Relaxed structures: Hf3TiBi2P2

In Hf3TiBi2P2, every Hf atom was replaced by Sc or Zr. Each began in the structure of Hf3TiBi2P2, and the atoms and the lattice relaxed within its symmetry.

Hf3TiBi2P2 (P3m1), relaxed in SG4 (VASP):
{"group": "P3m1", "cell": {"a": 3.742, "c": 13.22}, "sites": [["Bi", "1a", 0, 0, 0.6679], ["Bi", "1b", "1/3", "2/3", 0.1554], ["Hf", "1a", 0, 0, 0.0001], ["Hf", "1a", 0, 0, 0.3101], ["Hf", "1b", "1/3", "2/3", 0.5108], ["P", "1c", "2/3", "1/3", 0.4103], ["P", "1c", "2/3", "1/3", 0.8988], ["Ti", "1b", "1/3", "2/3", 0.8121]]}

Hf3TiBi2P2 (P3m1), relaxed in rev-vdW-DF2 (CP2K):
{"group": "P3m1", "cell": {"a": 3.808, "c": 13.268}, "sites": [["Bi", "1a", 0, 0, 0.6671], ["Bi", "1b", "1/3", "2/3", 0.1558], ["Hf", "1a", 0, 0, 0.3113], ["Hf", "1a", 0, 0, 0.999], ["Hf", "1b", "1/3", "2/3", 0.5092], ["P", "1c", "2/3", "1/3", 0.4101], ["P", "1c", "2/3", "1/3", 0.8999], ["Ti", "1b", "1/3", "2/3", 0.8133]]}

Sc3TiBi2P2 (P3m1), relaxed in PBEsol (our DFT code):
{"group": "P3m1", "cell": {"a": 3.715, "c": 13.884}, "sites": [["Bi", "1a", 0, 0, 0.6695], ["Bi", "1b", "1/3", "2/3", 0.1543], ["P", "1c", "2/3", "1/3", 0.4133], ["P", "1c", "2/3", "1/3", 0.8957], ["Sc", "1a", 0, 0, 0.3116], ["Sc", "1a", 0, 0, 0.996], ["Sc", "1b", "1/3", "2/3", 0.5163], ["Ti", "1b", "1/3", "2/3", 0.8088]]}

Sc3TiBi2P2 (P3m1), relaxed in HSE06 (our DFT code):
{"group": "P3m1", "cell": {"a": 3.8, "c": 13.592}, "sites": [["Bi", "1a", 0, 0, 0.6706], ["Bi", "1b", "1/3", "2/3", 0.1541], ["P", "1c", "2/3", "1/3", 0.4125], ["P", "1c", "2/3", "1/3", 0.8967], ["Sc", "1a", 0, 0, 0.0002], ["Sc", "1a", 0, 0, 0.3064], ["Sc", "1b", "1/3", "2/3", 0.518], ["Ti", "1b", "1/3", "2/3", 0.8071]]}

Zr3TiBi2P2 (P3m1), relaxed in PBEsol (our DFT code):
{"group": "P3m1", "cell": {"a": 3.769, "c": 13.356}, "sites": [["Bi", "1a", 0, 0, 0.6694], ["Bi", "1b", "1/3", "2/3", 0.1549], ["P", "1c", "2/3", "1/3", 0.4112], ["P", "1c", "2/3", "1/3", 0.8966], ["Ti", "1b", "1/3", "2/3", 0.8114], ["Zr", "1a", 0, 0, 0.3098], ["Zr", "1a", 0, 0, 0.9997], ["Zr", "1b", "1/3", "2/3", 0.5125]]}

Zr3TiBi2P2 (P3m1), relaxed in SG4 (VASP):
{"group": "P3m1", "cell": {"a": 3.76, "c": 13.382}, "sites": [["Bi", "1a", 0, 0, 0.6696], ["Bi", "1b", "1/3", "2/3", 0.1549], ["P", "1c", "2/3", "1/3", 0.4112], ["P", "1c", "2/3", "1/3", 0.8964], ["Ti", "1b", "1/3", "2/3", 0.8115], ["Zr", "1a", 0, 0, 0.3099], ["Zr", "1a", 0, 0, 0.9995], ["Zr", "1b", "1/3", "2/3", 0.5125]]}

Zr3TiBi2P2 (P3m1), relaxed in HSE06 (our DFT code):
{"group": "P3m1", "cell": {"a": 3.795, "c": 13.347}, "sites": [["Bi", "1a", 0, 0, 0.6698], ["Bi", "1b", "1/3", "2/3", 0.1549], ["P", "1c", "2/3", "1/3", 0.4112], ["P", "1c", "2/3", "1/3", 0.8965], ["Ti", "1b", "1/3", "2/3", 0.8112], ["Zr", "1a", 0, 0, 0.3097], ["Zr", "1a", 0, 0, 0.9998], ["Zr", "1b", "1/3", "2/3", 0.5126]]}

Zr3TiBi2P2 (P3m1), relaxed in rev-vdW-DF2 (CP2K):
{"group": "P3m1", "cell": {"a": 3.822, "c": 13.474}, "sites": [["Bi", "1a", 0, 0, 0.6689], ["Bi", "1b", "1/3", "2/3", 0.1551], ["P", "1c", "2/3", "1/3", 0.411], ["P", "1c", "2/3", "1/3", 0.8973], ["Ti", "1b", "1/3", "2/3", 0.8124], ["Zr", "1a", 0, 0, 0.3108], ["Zr", "1a", 0, 0, 0.9991], ["Zr", "1b", "1/3", "2/3", 0.5111]]}
